Computed properties of TiWRuCo3 (R3m)

TiWRuCo3 was modelled from NbMoRuCo3 (R3m; itself made from NbCo2 by substitution) by replacing Nb by Ti, then replacing Mo by W.

How was it computed?
VASP relaxed the cell in PBEsol, with PBE PAW potentials (Ti_sv, Co, Ru_pv, W_sv), a 450 eV cutoff, Gaussian smearing of 0.1 eV. That geometry also served for r2SCAN (Quantum ESPRESSO) and mBEEF (VASP). A copy was also relaxed with the machine-learned potential MACE-MPA-0.

Computing times, on virtual CPUs of a shared Intel Xeon server
Method | k-points | One run
PBEsol (VASP) | 10×10×10 | not given
r2SCAN (Quantum ESPRESSO) | 10×10×10 | 21 min on 12 CPUs
mBEEF (VASP) | 10×10×10 | not given
RPA@r2SCAN (VASP) | n/a | not given
MACE-MPA-0 | n/a | under 1 s on 1 CPU
One run is the wall time to compute the 6-atom cell from scratch, at fixed geometry with those k-points, plus any analysis of its bands, orbitals and charges, which differs between methods. The RPA's time for a cell covers about twenty starts of its program, on the primitive cell and several k-meshes, which count as one run.

A machine-learned potential finds that this structure, once disturbed, distorts and gains at least 25 meV per atom. mBEEF is a meta-GGA that was fitted to molecules, solids and adsorption together. The density of states is a broadened average over interpolated bands, and can be 20% or more from the value at the Fermi level itself. The spins were started parallel, and another order may lie lower.

Where are the atoms?
data_TiWRuCo3
_symmetry_space_group_name_H-M 'R3m'
_symmetry_Int_Tables_number 160
_cell_length_a 4.664
_cell_length_b 4.664
_cell_length_c 11.855
_cell_angle_alpha 90
_cell_angle_beta 90
_cell_angle_gamma 120
loop_
_atom_site_label
_atom_site_fract_x
_atom_site_fract_y
_atom_site_fract_z
Co1 0.0008 0.5004 0.1269
Ti1 0 0 0.2432
W1 0 0 0.0001
Ru1 0 0 0.6261

What does the calculation predict?
Property | PBEsol | MACE-MPA-0 | r2SCAN | mBEEF
Formation energy (eV/atom) | −0.094 | −0.094 | n/a | n/a
Spin moment per atom (μB) | 0.04 | n/a | 0.91 | 0.80
Volume per atom (Å³) | 12.41 | 12.96 | n/a | n/a
Density of states at E_F (states/eV per atom) | 1.55 | n/a | 0.97 | 0.97

It has no band gap in PBEsol. In Quantum ESPRESSO, PBEsol converged to another spin state.

What is known of its stability?
At 0 K, MACE-MPA-0 finds a vibration that is very soft or unstable. The RPA's numerical error is about 5 meV per atom in a crystal with a clear gap and 15 in one without, or at times three times that, so it doesn't resolve smaller differences. Its formation energies count from magnetic elements whose own energies can be 0.1 to 0.2 eV per atom off. In RPA@r2SCAN (VASP), at the PBEsol geometry and so with some strain energy, this crystal's formation energy from the elements is 0.016 eV/atom.